Relaxed structures: Fe7Co

One point defect at a time was put into Fe7Co: Fe vacancy (site 1 of 3); Co vacancy. The perfect cell has 32 atoms. Its lattice was held, and the atoms relaxed.

A neutral Fe vacancy (site 1 of 3) in Fe7Co (I4/mmm), 32-atom cell, spin-polarized, relaxed in r2SCAN:
{"group": "I4/mmm", "cell": {"a": 5.696, "c": 22.853}, "sites": [["Co", "4c", 0, 0.5, 0], ["Co", "4e", 0, 0, 0.2503], ["Fe", "2b", 0, 0, 0.5], ["Fe", "4d", 0, 0.5, 0.25], ["Fe", "4e", 0, 0, 0.1263], ["Fe", "4e", 0, 0, 0.3783], ["Fe", "8g", 0, 0.5, 0.1246], ["Fe", "16m", 0.2391, 0.2391, 0.059], ["Fe", "16m", 0.2491, 0.2491, 0.312]]}

A neutral Fe vacancy (site 1 of 3) in Fe7Co (I4/mmm), 32-atom cell, spin-polarized, relaxed in PBEsol:
{"group": "I4/mmm", "cell": {"a": 5.59, "c": 22.396}, "sites": [["Co", "4c", 0, 0.5, 0], ["Co", "4e", 0, 0, 0.25], ["Fe", "2b", 0, 0, 0.5], ["Fe", "4d", 0, 0.5, 0.25], ["Fe", "4e", 0, 0, 0.1256], ["Fe", "4e", 0, 0, 0.377], ["Fe", "8g", 0, 0.5, 0.1243], ["Fe", "16m", 0.2428, 0.2428, 0.0605], ["Fe", "16m", 0.2494, 0.2494, 0.3128]]}

A neutral Co vacancy in Fe7Co (I4/mmm), 32-atom cell, spin-polarized, relaxed in r2SCAN:
{"group": "I4/mmm", "cell": {"a": 5.696, "c": 22.853}, "sites": [["Co", "2a", 0, 0, 0], ["Co", "4d", 0, 0.5, 0.25], ["Fe", "4c", 0, 0.5, 0], ["Fe", "4e", 0, 0, 0.1254], ["Fe", "4e", 0, 0, 0.2498], ["Fe", "4e", 0, 0, 0.3722], ["Fe", "8g", 0, 0.5, 0.123], ["Fe", "16m", 0.2421, 0.2421, 0.4403], ["Fe", "16m", 0.2493, 0.2493, 0.1884]]}

A neutral Co vacancy in Fe7Co (I4/mmm), 32-atom cell, spin-polarized, relaxed in PBEsol:
{"group": "I4/mmm", "cell": {"a": 5.59, "c": 22.396}, "sites": [["Co", "2a", 0, 0, 0], ["Co", "4d", 0, 0.5, 0.25], ["Fe", "4c", 0, 0.5, 0], ["Fe", "4e", 0, 0, 0.1234], ["Fe", "4e", 0, 0, 0.2501], ["Fe", "4e", 0, 0, 0.3744], ["Fe", "8g", 0, 0.5, 0.1236], ["Fe", "16m", 0.2436, 0.2436, 0.4394], ["Fe", "16m", 0.2494, 0.2494, 0.1871]]}
